Trigonal Sc4Pd3In from first principles

The starting structure is a calculated one from the Alexandria database (agm005959772).

Method
The geometry is from r2SCAN (our DFT code, 500 eV cutoff) under symmetry constraints. Values from the hybrid HSE06 (our DFT code), PBEsol (our DFT code) and the machine-learned potential PET-OMat-S follow a separate relaxation.

Computing times, on virtual CPUs of a shared AMD EPYC server
Method | k-points | One run
r2SCAN (our DFT code) | 9×9×9 | 68 s on 1 CPU
PBEsol (our DFT code) | 9×9×9 | 43 s on 1 CPU
OFR2 (VASP) | 9×9×9 | not given
r2SCAN+rVV10 (our DFT code) | 9×9×9 | 70 s on 2 CPUs
HSE06 (our DFT code) | 7×7×7 | 41 s on 8 CPUs
PET-OMat-S | n/a | under 1 s on 1 CPU
PBEsol+DMFT (w2dynamics) | 8×8×8 | not given
One run is the wall time to compute the 8-atom cell from scratch, at fixed geometry with those k-points, plus any analysis of its bands, orbitals and charges, which differs between methods. DMFT's k-points and times are for primitive cells, which can have fewer atoms, and one run covers its bands and all the iterations of its loop.

HSE06 tends to make a metal's bands too wide and its moments too large, so a GGA is often nearer to measurement. The density of states is a broadened average over interpolated bands, and can be 20% or more from the value at the Fermi level itself.

Structure
Trigonal, R-3m (No. 166, hexagonal axes), with a = 4.754 Å, c = 23.270 Å
Sc 6c (0, 0, 0.1177), 6c (0, 0, 0.3696)
Pd 3a (0, 0, 0), 6c (0, 0, 0.2429)
In 3b (0, 0, 1/2)

Properties
Property | r2SCAN | HSE06 | PBEsol | PET-OMat-S
Formation energy (eV/atom) | −0.824 | −0.915 | −0.780 | −0.765
Volume per atom (Å³) | 18.98 | 19.10 | 18.48 | 19.33
Bulk modulus (GPa) | 107 | 104 | 110 | 96
Density of states at E_F (states/eV per atom) | 0.55 | 0.47 | 0.65 | n/a
Shear modulus (GPa) | 37 | 40 | 37 | 26
Debye temperature from elasticity (K) | 295 | 305 | 292 | 251
Highest phonon at Γ (cm⁻¹) | n/a | 238 | 235 | 224

It has no band gap in r2SCAN. It has none in HSE06 either. Dynamical mean-field theory (PBEsol+DMFT in w2dynamics; U = 5.1 eV and J = 0.7 eV on Pd d) describes the paramagnet at 600 K. Such results depend on U and J. The paramagnet is a Fermi liquid. It has a mass enhancement of 1.0 and no large unscreened d moment.

Stability
At 0 K, PBEsol finds no imaginary vibration at the zone centre.